Relaxed structures: Rb2KTcO4

Hydrostatic pressure was applied to Rb2KTcO4. The atoms and the lattice relaxed at each pressure.

Rb2KTcO4 (I-4), relaxed in LDA (VASP):
{"group": "I-4", "cell": {"a": 6.251, "c": 7.589}, "sites": [["K", "2b", 0, 0, 0.5], ["O", "8g", 0.1833, 0.7043, 0.3207], ["Rb", "2a", 0, 0, 0], ["Rb", "2d", 0, 0.5, 0.75], ["Tc", "2c", 0, 0.5, 0.25]]}

Rb2KTcO4 (I-4), relaxed in r2SCAN+D3(BJ)-ATM (our DFT code):
{"group": "I-4", "cell": {"a": 6.385, "c": 7.745}, "sites": [["K", "2b", 0, 0, 0.5], ["O", "8g", 0.1793, 0.7003, 0.3243], ["Rb", "2a", 0, 0, 0], ["Rb", "2d", 0, 0.5, 0.75], ["Tc", "2c", 0, 0.5, 0.25]]}

Rb2KTcO4 (I-4), relaxed in optB88-vdW (CP2K):
{"group": "I-4", "cell": {"a": 6.44, "c": 7.697}, "sites": [["K", "2b", 0, 0, 0.5], ["O", "8g", 0.18, 0.703, 0.3216], ["Rb", "2a", 0, 0, 0], ["Rb", "2d", 0, 0.5, 0.75], ["Tc", "2c", 0, 0.5, 0.25]]}

Rb2KTcO4 (I-4), at 2.5 GPa, relaxed in r2SCAN (our DFT code):
{"group": "I-4", "cell": {"a": 6.349, "c": 7.419}, "sites": [["K", "2b", 0, 0, 0.5], ["O", "8g", 0.1811, 0.7011, 0.3252], ["Rb", "2a", 0, 0, 0], ["Rb", "2d", 0, 0.5, 0.75], ["Tc", "2c", 0, 0.5, 0.25]]}

Rb2KTcO4 (I-4), at 2.5 GPa, relaxed in PBEsol (our DFT code):
{"group": "I-4", "cell": {"a": 6.286, "c": 7.449}, "sites": [["K", "2b", 0, 0, 0.5], ["O", "8g", 0.1832, 0.7029, 0.3234], ["Rb", "2a", 0, 0, 0], ["Rb", "2d", 0, 0.5, 0.75], ["Tc", "2c", 0, 0.5, 0.25]]}

Rb2KTcO4 (I-4), at 2.5 GPa, relaxed in LDA (VASP):
{"group": "I-4", "cell": {"a": 6.214, "c": 7.208}, "sites": [["K", "2b", 0, 0, 0.5], ["O", "8g", 0.1857, 0.7054, 0.3204], ["Rb", "2a", 0, 0, 0], ["Rb", "2d", 0, 0.5, 0.75], ["Tc", "2c", 0, 0.5, 0.25]]}

Rb2KTcO4 (I-4), at 2.5 GPa, relaxed in optB88-vdW (CP2K):
{"group": "I-4", "cell": {"a": 6.383, "c": 7.319}, "sites": [["K", "2b", 0, 0, 0.5], ["O", "8g", 0.1835, 0.7043, 0.3207], ["Rb", "2a", 0, 0, 0], ["Rb", "2d", 0, 0.5, 0.75], ["Tc", "2c", 0, 0.5, 0.25]]}

Rb2KTcO4 (I-4), at 5 GPa, relaxed in r2SCAN (our DFT code):
{"group": "I-4", "cell": {"a": 6.303, "c": 7.135}, "sites": [["K", "2b", 0, 0, 0.5], ["O", "8g", 0.1832, 0.7023, 0.3257], ["Rb", "2a", 0, 0, 0], ["Rb", "2d", 0, 0.5, 0.75], ["Tc", "2c", 0, 0.5, 0.25]]}

Rb2KTcO4 (I-4), at 5 GPa, relaxed in PBEsol (our DFT code):
{"group": "I-4", "cell": {"a": 6.244, "c": 7.136}, "sites": [["K", "2b", 0, 0, 0.5], ["O", "8g", 0.1853, 0.7041, 0.3238], ["Rb", "2a", 0, 0, 0], ["Rb", "2d", 0, 0.5, 0.75], ["Tc", "2c", 0, 0.5, 0.25]]}

Rb2KTcO4 (I-4), at 5 GPa, relaxed in LDA (VASP):
{"group": "I-4", "cell": {"a": 6.177, "c": 6.955}, "sites": [["K", "2b", 0, 0, 0.5], ["O", "8g", 0.1876, 0.7066, 0.32], ["Rb", "2a", 0, 0, 0], ["Rb", "2d", 0, 0.5, 0.75], ["Tc", "2c", 0, 0.5, 0.25]]}

Rb2KTcO4 (I-4), at 5 GPa, relaxed in optB88-vdW (CP2K):
{"group": "I-4", "cell": {"a": 6.332, "c": 7.069}, "sites": [["K", "2b", 0, 0, 0.5], ["O", "8g", 0.1848, 0.7066, 0.3203], ["Rb", "2a", 0, 0, 0], ["Rb", "2d", 0, 0.5, 0.75], ["Tc", "2c", 0, 0.5, 0.25]]}

Rb2KTcO4 (I-4), at 7.5 GPa, relaxed in r2SCAN (our DFT code):
{"group": "I-4", "cell": {"a": 6.261, "c": 6.928}, "sites": [["K", "2b", 0, 0, 0.5], ["O", "8g", 0.185, 0.7035, 0.3258], ["Rb", "2a", 0, 0, 0], ["Rb", "2d", 0, 0.5, 0.75], ["Tc", "2c", 0, 0.5, 0.25]]}

Rb2KTcO4 (I-4), at 7.5 GPa, relaxed in PBEsol (our DFT code):
{"group": "I-4", "cell": {"a": 6.204, "c": 6.916}, "sites": [["K", "2b", 0, 0, 0.5], ["O", "8g", 0.1872, 0.7053, 0.3236], ["Rb", "2a", 0, 0, 0], ["Rb", "2d", 0, 0.5, 0.75], ["Tc", "2c", 0, 0.5, 0.25]]}

Rb2KTcO4 (I-4), at 7.5 GPa, relaxed in LDA (VASP):
{"group": "I-4", "cell": {"a": 6.14, "c": 6.769}, "sites": [["K", "2b", 0, 0, 0.5], ["O", "8g", 0.1894, 0.7077, 0.3194], ["Rb", "2a", 0, 0, 0], ["Rb", "2d", 0, 0.5, 0.75], ["Tc", "2c", 0, 0.5, 0.25]]}

Rb2KTcO4 (I-4), at 7.5 GPa, relaxed in optB88-vdW (CP2K):
{"group": "I-4", "cell": {"a": 6.286, "c": 6.88}, "sites": [["K", "2b", 0, 0, 0.5], ["O", "8g", 0.1874, 0.7079, 0.3181], ["Rb", "2a", 0, 0, 0], ["Rb", "2d", 0, 0.5, 0.75], ["Tc", "2c", 0, 0.5, 0.25]]}

Rb2KTcO4 (I-4), at 10 GPa, relaxed in r2SCAN (our DFT code):
{"group": "I-4", "cell": {"a": 6.221, "c": 6.768}, "sites": [["K", "2b", 0, 0, 0.5], ["O", "8g", 0.1866, 0.7046, 0.3255], ["Rb", "2a", 0, 0, 0], ["Rb", "2d", 0, 0.5, 0.75], ["Tc", "2c", 0, 0.5, 0.25]]}

Rb2KTcO4 (I-4), at 10 GPa, relaxed in PBEsol (our DFT code):
{"group": "I-4", "cell": {"a": 6.166, "c": 6.746}, "sites": [["K", "2b", 0, 0, 0.5], ["O", "8g", 0.1888, 0.7065, 0.3232], ["Rb", "2a", 0, 0, 0], ["Rb", "2d", 0, 0.5, 0.75], ["Tc", "2c", 0, 0.5, 0.25]]}

Rb2KTcO4 (I-4), at 10 GPa, relaxed in LDA (VASP):
{"group": "I-4", "cell": {"a": 6.109, "c": 6.618}, "sites": [["K", "2b", 0, 0, 0.5], ["O", "8g", 0.1908, 0.7086, 0.3185], ["Rb", "2a", 0, 0, 0], ["Rb", "2d", 0, 0.5, 0.75], ["Tc", "2c", 0, 0.5, 0.25]]}

Rb2KTcO4 (I-4), at 10 GPa, relaxed in r2SCAN+D3(BJ)-ATM (our DFT code):
{"group": "I-4", "cell": {"a": 6.21, "c": 6.727}, "sites": [["K", "2b", 0, 0, 0.5], ["O", "8g", 0.1871, 0.705, 0.3254], ["Rb", "2a", 0, 0, 0], ["Rb", "2d", 0, 0.5, 0.75], ["Tc", "2c", 0, 0.5, 0.25]]}

Rb2KTcO4 (I-4), at 10 GPa, relaxed in optB88-vdW (CP2K):
{"group": "I-4", "cell": {"a": 6.247, "c": 6.727}, "sites": [["K", "2b", 0, 0, 0.5], ["O", "8g", 0.1893, 0.7087, 0.3172], ["Rb", "2a", 0, 0, 0], ["Rb", "2d", 0, 0.5, 0.75], ["Tc", "2c", 0, 0.5, 0.25]]}
